Relaxed structures: Bi2Se2ClI

In Bi2Se2ClI, one I atom in 4 was replaced by S or Te. All runs used one cell of 24 atoms, in which the atoms and the lattice relaxed.

Bi2Se2ClI (P3m1), relaxed in r2SCAN+D3(BJ) (our DFT code):
{"group": "P3m1", "cell": {"a": 4.164, "c": 12.881}, "sites": [["Bi", "1a", 0, 0, 0.5258], ["Bi", "1c", "2/3", "1/3", 0.9919], ["Cl", "1b", "1/3", "2/3", 0.8613], ["I", "1b", "1/3", "2/3", 0.3568], ["Se", "1a", 0, 0, 0.1105], ["Se", "1c", "2/3", "1/3", 0.6432]]}

Bi2Se2ClI (P3m1), relaxed in rVV10 (our DFT code):
{"group": "P3m1", "cell": {"a": 4.232, "c": 12.656}, "sites": [["Bi", "1a", 0, 0, 0.9916], ["Bi", "1b", "1/3", "2/3", 0.5267], ["Cl", "1c", "2/3", "1/3", 0.8564], ["I", "1c", "2/3", "1/3", 0.3511], ["Se", "1a", 0, 0, 0.6486], ["Se", "1b", "1/3", "2/3", 0.115]]}

Bi2Se2ClI (P3m1), relaxed in HSE06+D3(BJ) (our DFT code):
{"group": "P3m1", "cell": {"a": 4.11, "c": 12.472}, "sites": [["Bi", "1a", 0, 0, 0.5249], ["Bi", "1c", "2/3", "1/3", 0.9928], ["Cl", "1b", "1/3", "2/3", 0.8586], ["I", "1b", "1/3", "2/3", 0.3518], ["Se", "1a", 0, 0, 0.1155], ["Se", "1c", "2/3", "1/3", 0.6459]]}

S substituting for I in Bi2Se2ClI (P3m1), 1 in 4, spin-polarized, relaxed in r2SCAN+D3(BJ) (our DFT code):
{"group": "P3m1", "cell": {"a": 8.243, "c": 12.922}, "sites": [["Bi", "1b", "1/3", "2/3", 0.4773], ["Bi", "1c", "2/3", "1/3", 0.0033], ["Bi", "3d", 0.1662, 0.3324, 0.0079], ["Bi", "3d", 0.3206, 0.1603, 0.4824], ["Cl", "1a", 0, 0, 0.1409], ["Cl", "3d", 0.5031, 0.0061, 0.1386], ["I", "3d", 0.0026, 0.5013, 0.6488], ["S", "1a", 0, 0, 0.6026], ["Se", "1b", "1/3", "2/3", 0.8891], ["Se", "1c", "2/3", "1/3", 0.3612], ["Se", "3d", 0.1666, 0.3332, 0.3587], ["Se", "3d", 0.3285, 0.1642, 0.8862]]}

S substituting for I in Bi2Se2ClI (P3m1), 1 in 4, spin-polarized, relaxed in rVV10 (our DFT code):
{"group": "P3m1", "cell": {"a": 8.385, "c": 12.689}, "sites": [["Bi", "1b", "1/3", "2/3", 0.4752], ["Bi", "1c", "2/3", "1/3", 0.0014], ["Bi", "3d", 0.1661, 0.3322, 0.0085], ["Bi", "3d", 0.3201, 0.16, 0.4826], ["Cl", "1a", 0, 0, 0.1461], ["Cl", "3d", 0.5042, 0.0083, 0.1427], ["I", "3d", 0.0026, 0.5013, 0.6543], ["S", "1a", 0, 0, 0.6091], ["Se", "1b", "1/3", "2/3", 0.8853], ["Se", "1c", "2/3", "1/3", 0.3584], ["Se", "3d", 0.1666, 0.3332, 0.3532], ["Se", "3d", 0.3266, 0.1633, 0.8811]]}

S substituting for I in Bi2Se2ClI (P3m1), 1 in 4, spin-polarized, relaxed in HSE06+D3(BJ) (our DFT code):
{"group": "P3m1", "cell": {"a": 8.133, "c": 12.506}, "sites": [["Bi", "1b", "1/3", "2/3", 0.4786], ["Bi", "1c", "2/3", "1/3", 0.9988], ["Bi", "3d", 0.166, 0.332, 0.0077], ["Bi", "3d", 0.321, 0.1605, 0.4839], ["Cl", "1a", 0, 0, 0.1446], ["Cl", "3d", 0.5051, 0.0102, 0.1409], ["I", "3d", 0.0034, 0.5017, 0.6545], ["S", "1a", 0, 0, 0.6072], ["Se", "1b", "1/3", "2/3", 0.8851], ["Se", "1c", "2/3", "1/3", 0.3575], ["Se", "3d", 0.1664, 0.3327, 0.3564], ["Se", "3d", 0.3248, 0.1624, 0.8802]]}

Te substituting for I in Bi2Se2ClI (P3m1), 1 in 4, spin-polarized, relaxed in r2SCAN+D3(BJ) (our DFT code):
{"group": "P3m1", "cell": {"a": 8.3, "c": 12.896}, "sites": [["Bi", "1b", "1/3", "2/3", 0.4744], ["Bi", "1c", "2/3", "1/3", 0.0057], ["Bi", "3d", 0.1666, 0.3331, 0.0073], ["Bi", "3d", 0.3261, 0.1631, 0.4788], ["Cl", "1a", 0, 0, 0.1386], ["Cl", "3d", 0.5009, 0.0018, 0.1378], ["I", "3d", 0.0006, 0.5003, 0.6449], ["Se", "1b", "1/3", "2/3", 0.8886], ["Se", "1c", "2/3", "1/3", 0.3571], ["Se", "3d", 0.1661, 0.3323, 0.3577], ["Se", "3d", 0.3317, 0.1659, 0.8876], ["Te", "1a", 0, 0, 0.6355]]}

Te substituting for I in Bi2Se2ClI (P3m1), 1 in 4, spin-polarized, relaxed in rVV10 (our DFT code):
{"group": "P3m1", "cell": {"a": 8.446, "c": 12.647}, "sites": [["Bi", "1b", "1/3", "2/3", 0.4726], ["Bi", "1c", "2/3", "1/3", 0.0041], ["Bi", "3d", 0.1665, 0.333, 0.0078], ["Bi", "3d", 0.3254, 0.1627, 0.4787], ["Cl", "1a", 0, 0, 0.1436], ["Cl", "3d", 0.5019, 0.0038, 0.1423], ["I", "3d", 0.0007, 0.5004, 0.6503], ["Se", "1b", "1/3", "2/3", 0.8845], ["Se", "1c", "2/3", "1/3", 0.3537], ["Se", "3d", 0.1661, 0.3323, 0.3521], ["Se", "3d", 0.3301, 0.165, 0.8824], ["Te", "1a", 0, 0, 0.6434]]}

Te substituting for I in Bi2Se2ClI (P3m1), 1 in 4, spin-polarized, relaxed in HSE06+D3(BJ) (VASP):
{"group": "P3m1", "cell": {"a": 8.18, "c": 12.433}, "sites": [["Bi", "1b", "1/3", "2/3", 0.4754], ["Bi", "1c", "2/3", "1/3", 0.0021], ["Bi", "3d", 0.1665, 0.3329, 0.0066], ["Bi", "3d", 0.3266, 0.1633, 0.4808], ["Cl", "1a", 0, 0, 0.142], ["Cl", "3d", 0.5022, 0.0044, 0.1405], ["I", "3d", 0.0014, 0.5007, 0.651], ["Se", "1b", "1/3", "2/3", 0.8834], ["Se", "1c", "2/3", "1/3", 0.353], ["Se", "3d", 0.1657, 0.3314, 0.3551], ["Se", "3d", 0.3293, 0.1646, 0.881], ["Te", "1a", 0, 0, 0.6416]]}
